Relaxed structures: MgSiAs2

In MgSiAs2, every Mg atom was replaced by Ca or Sr. Each began in the structure of MgSiAs2, and the atoms and the lattice relaxed within its symmetry.

MgSiAs2 (I-42d), relaxed in TM (VASP):
{"group": "I-42d", "cell": {"a": 5.926, "c": 10.526}, "sites": [["As", "8d", 0.2132, 0.75, 0.625], ["Mg", "4a", 0, 0, 0], ["Si", "4b", 0, 0, 0.5]]}

CaSiAs2 (I-42d), unstable to distortion according to a learned potential, relaxed in PBEsol (VASP):
{"group": "I-42d", "cell": {"a": 6.852, "c": 7.992}, "sites": [["As", "8d", 0.1805, 0.75, 0.625], ["Ca", "4a", 0, 0, 0], ["Si", "4b", 0, 0, 0.5]]}

CaSiAs2 (I-42d), unstable to distortion according to a learned potential, relaxed in TM (VASP):
{"group": "I-42d", "cell": {"a": 6.888, "c": 7.822}, "sites": [["As", "8d", 0.1779, 0.75, 0.625], ["Ca", "4a", 0, 0, 0], ["Si", "4b", 0, 0, 0.5]]}

SrSiAs2 (I-42d), relaxed in PBEsol (VASP):
{"group": "I-42d", "cell": {"a": 7.108, "c": 7.842}, "sites": [["As", "8d", 0.1666, 0.75, 0.625], ["Si", "4b", 0, 0, 0.5], ["Sr", "4a", 0, 0, 0]]}

SrSiAs2 (I-42d), relaxed in TM (VASP):
{"group": "I-42d", "cell": {"a": 7.131, "c": 7.746}, "sites": [["As", "8d", 0.1645, 0.75, 0.625], ["Si", "4b", 0, 0, 0.5], ["Sr", "4a", 0, 0, 0]]}
